Computed properties of BaSrWAlO6 (F-43m)

BaSrWAlO6 was modelled from Ba2WInO6 (I4/mmm) by replacing In by Al, then replacing 50% of the Ba by Sr in an ordered pattern.

r2SCAN: meta-GGA DFT (our DFT code), gave the structure
HSE06: hybrid DFT (our DFT code), relaxed for itself
PBEsol: plane-wave DFT (our DFT code), relaxed for itself

Computing times, on virtual CPUs of a shared AMD EPYC server
Method | k-points | One run
r2SCAN (our DFT code) | 7×7×7 | 35 s on 1 CPU
r2SCAN (VASP) | 7×7×7 | not given
PBEsol (our DFT code) | 7×7×7 | 25 s on 1 CPU
LAK (VASP) | 7×7×7 | not given
HSE06 (our DFT code) | 7×7×7 | 70 s on 4 CPUs
RPA@r2SCAN (VASP) | n/a | not given
One run is the wall time to compute the 10-atom cell from scratch, at fixed geometry with those k-points, plus any analysis of its bands, orbitals and charges, which differs between methods. The RPA's time for a cell covers about twenty starts of its program, on the primitive cell and several k-meshes, which count as one run.

HSE06 tends to make a metal's bands too wide and its moments too large, so a GGA is often nearer to measurement. The density of states is a broadened average over interpolated bands, and can be 20% or more from the value at the Fermi level itself.

Formation energy (eV/atom): r2SCAN gives −2.939, HSE06 gives −2.697, PBEsol gives −2.797
Volume per atom (Å³): r2SCAN gives 12.03, HSE06 gives 11.94, PBEsol gives 11.89
Bulk modulus (GPa): PBEsol gives 184
Density of states within 0.4 eV of E_F (states/eV per atom): r2SCAN gives 0.45, HSE06 gives 0.38, PBEsol gives 0.42
Shear modulus (GPa): PBEsol gives 104
Debye temperature from elasticity (K): PBEsol gives 542

It has no band gap in r2SCAN, and the states at the Fermi level are mainly W d and O p. It has none in HSE06 either.

At 0 K, r2SCAN finds no imaginary vibration at the zone centre. Its r2SCAN energy of mixing from Ba2WAlO6 and Sr2WAlO6 in the Fm-3m structure is +9 meV/atom. The RPA's numerical error is about 5 meV per atom in a crystal with a clear gap and 15 in one without, or at times three times that, so it doesn't resolve smaller differences. In RPA@r2SCAN (VASP), at the r2SCAN geometry, this crystal's formation energy from the elements is −2.945 eV/atom.

The crystal is cubic (F-43m). Its primitive cell in extended XYZ format, in Å:
10
Lattice="-2.7708 2.7708 3.9185 2.7708 -2.7708 3.9185 2.7708 2.7708 -3.9185" pbc="T T T"
O 0 0 1.937
O 0 0 5.899
O 1.37 1.37 0
O 1.401 1.401 3.918
O 1.401 -1.401 3.918
O -1.401 1.401 3.918
Al 0 0 0
Sr 0 2.771 1.959
Ba 2.771 0 1.959
W 0 0 3.918